Crystal record: HfPd3Te2Se6 (P1)

HfPd3Te2Se6 was built from PtPd3Te8 (C2/m) by replacing 75% of the Te by Se in an ordered pattern, then replacing Pt by Hf.

Method
The geometry is from r2SCAN (VASP, 450 eV cutoff). Values from PBEsol (VASP) and the machine-learned potential PET-OMAD-S follow a separate relaxation.

Computing times, on virtual CPUs of a shared Intel Xeon server
Method | k-points | One run
r2SCAN (VASP) | 6×6×5 | not given
r2SCAN (GPAW) | 6×6×5 | 26 min on 8 CPUs
PBEsol (VASP) | 6×6×5 | not given
r2SCAN-L (VASP) | 6×6×5 | not given
PET-OMAD-S | n/a | under 1 s on 1 CPU
One run is the wall time to compute the 12-atom cell from scratch, at fixed geometry with those k-points, plus any analysis of its bands, orbitals and charges, which differs between methods.

The density of states is a broadened average over interpolated bands, and can be 20% or more from the value at the Fermi level itself.

Structure
data_HfPd3Te2Se6
_symmetry_space_group_name_H-M 'P1'
_symmetry_Int_Tables_number 1
_cell_length_a 6.783
_cell_length_b 6.954
_cell_length_c 7.556
_cell_angle_alpha 105.68
_cell_angle_beta 106.31
_cell_angle_gamma 113.16
loop_
_atom_site_label
_atom_site_fract_x
_atom_site_fract_y
_atom_site_fract_z
Pd1 0.9863 0.9892 0.9955
Pd2 0.9813 0.9917 0.4912
Pd3 0.5032 0.4979 0.5016
Te1 0.2942 0.0388 0.3373
Se1 0.7 0.94 0.6611
Se2 0.2031 0.4284 0.6505
Se3 0.8023 0.556 0.3514
Se4 0.6887 0.9881 0.1644
Te2 0.2907 0.0336 0.8291
Se5 0.806 0.5492 0.83
Se6 0.2027 0.4294 0.1645
Hf1 0.5415 0.5576 0.0234

Stability
At 0 K, PET-OMAD-S finds no imaginary vibration in a supercell of 48 atoms.

Properties
Property | r2SCAN | PBEsol | PET-OMAD-S
Formation energy (eV/atom) | −0.552 | −0.503 | −0.489
Volume per atom (Å³) | 23.64 | 21.64 | 21.64
Bulk modulus (GPa) | n/a | n/a | 51
Density of states within 0.4 eV of E_F (states/eV per atom) | 0.32 | 0.39 | n/a

It has no band gap in r2SCAN, and the states at the Fermi level are mainly Se p and Pd d.